Relaxed structures: InP

In InP, every P atom was replaced by As or Sb. Each began in the structure of InP, and the atoms and the lattice relaxed within its symmetry.

InP (P63mc), relaxed in RPBE+D3 (GPAW):
{"group": "P6_3mc", "cell": {"a": 4.189, "c": 6.872}, "sites": [["In", "2b", "1/3", "2/3", 0.0002], ["P", "2b", "1/3", "2/3", 0.3748]]}

InSb (P63mc), relaxed in RPBE+D3 (GPAW):
{"group": "P6_3mc", "cell": {"a": 4.641, "c": 7.63}, "sites": [["In", "2b", "1/3", "2/3", 0.0004], ["Sb", "2b", "1/3", "2/3", 0.3746]]}
